Relaxed structures: In3AlO6

A uniaxial stress strained In3AlO6 along [0001]. Positive strain is tensile. The atoms and the rest of the lattice relaxed, so that the only stress is the imposed one.

In3AlO6 (R3), -0.8% uniaxial strain along [0001], relaxed in PBE (GPAW):
{"group": "R3", "cell": {"a": 5.394, "c": 14.134}, "sites": [["Al", "3a", 0, 0, 0.6507], ["In", "3a", 0, 0, 0.1422], ["In", "3a", 0, 0, 0.3587], ["In", "3a", 0, 0, 0.8649], ["O", "9b", 0.0117, 0.7248, 0.7433], ["O", "9b", 0.0403, 0.3344, 0.2512]]}

In3AlO6 (R3), -1.6% uniaxial strain along [0001], relaxed in PBE (GPAW):
{"group": "R3", "cell": {"a": 5.404, "c": 14.02}, "sites": [["Al", "3a", 0, 0, 0.6504], ["In", "3a", 0, 0, 0.1419], ["In", "3a", 0, 0, 0.3595], ["In", "3a", 0, 0, 0.8655], ["O", "9b", 0.0118, 0.725, 0.7433], ["O", "9b", 0.0404, 0.3344, 0.251]]}

In3AlO6 (R3), -2.4% uniaxial strain along [0001], relaxed in PBE (GPAW):
{"group": "R3", "cell": {"a": 5.414, "c": 13.906}, "sites": [["Al", "3a", 0, 0, 0.3499], ["In", "3a", 0, 0, 0.1339], ["In", "3a", 0, 0, 0.6397], ["In", "3a", 0, 0, 0.8584], ["O", "9b", 0.0011, 0.3738, 0.0826], ["O", "9b", 0.0586, 0.6786, 0.9235]]}

In3AlO6 (R3), -2.4% uniaxial strain along [0001], other dimensions held, relaxed in PBE (GPAW):
{"group": "R3", "cell": {"a": 5.384, "c": 13.906}, "sites": [["Al", "3a", 0, 0, 0.3498], ["In", "3a", 0, 0, 0.1339], ["In", "3a", 0, 0, 0.6398], ["In", "3a", 0, 0, 0.8581], ["O", "9b", 0.0012, 0.3744, 0.0826], ["O", "9b", 0.0588, 0.6789, 0.9235]]}
